SiGe7P16 (R-3)

SiGe7P16 was modelled from SiN2 (Pa-3) by replacing 87.5% of the Si by Ge in an ordered pattern, then replacing N by P.

r2SCAN: meta-GGA DFT (VASP), gave the structure
PBEsol: plane-wave DFT (GPAW), relaxed for itself
PET-OMat-S: machine-learned potential, relaxed for itself

Computing times, on virtual CPUs of a shared Intel Xeon server
Method | k-points | One run
r2SCAN (VASP) | 6×6×6 | not given
r2SCAN (GPAW) | 6×6×6 | 27 min on 8 CPUs
PBEsol (GPAW) | 6×6×6 | 13 min on 8 CPUs
HSE06 (VASP) | 3×3×3 | not given
PET-OMat-S | n/a | under 1 s on 1 CPU
One run is the wall time to compute the 24-atom cell from scratch, at fixed geometry with those k-points, plus any analysis of its bands, orbitals and charges, which differs between methods.

The formation energy's elemental references include orthorhombic P. The density of states is a broadened average over interpolated bands, and can be 20% or more from the value at the Fermi level itself.

data_SiGe7P16
_symmetry_space_group_name_H-M 'R-3'
_symmetry_Int_Tables_number 148
_cell_length_a 8.386
_cell_length_b 8.386
_cell_length_c 20.524
_cell_angle_alpha 90
_cell_angle_beta 90
_cell_angle_gamma 120
loop_
_atom_site_label
_atom_site_fract_x
_atom_site_fract_y
_atom_site_fract_z
P1 0.236 0.2653 0.0662
P2 0.1062 0.4095 0.1023
P3 0 0 0.3008
P4 0 0 0.1981
Ge1 0 0.5 0
Ge2 0 0.5 0.5
Ge3 0 0 0
Si1 0 0 0.5

At 0 K, PET-OMat-S finds no imaginary vibration at the zone centre. In r2SCAN it is unstable against its elements.

Method | Formation energy (eV/atom) | Volume per atom (Å³) | Bulk modulus (GPa) | Density of states within 0.4 eV of E_F (states/eV per atom)
r2SCAN | 0.055 | 17.36 | n/a | 0.21
PBEsol | −0.018 | 17.16 | n/a | 0.24
PET-OMat-S | 0.044 | 17.98 | 64 | n/a

It has no band gap in r2SCAN, and the states at the Fermi level are mainly P p.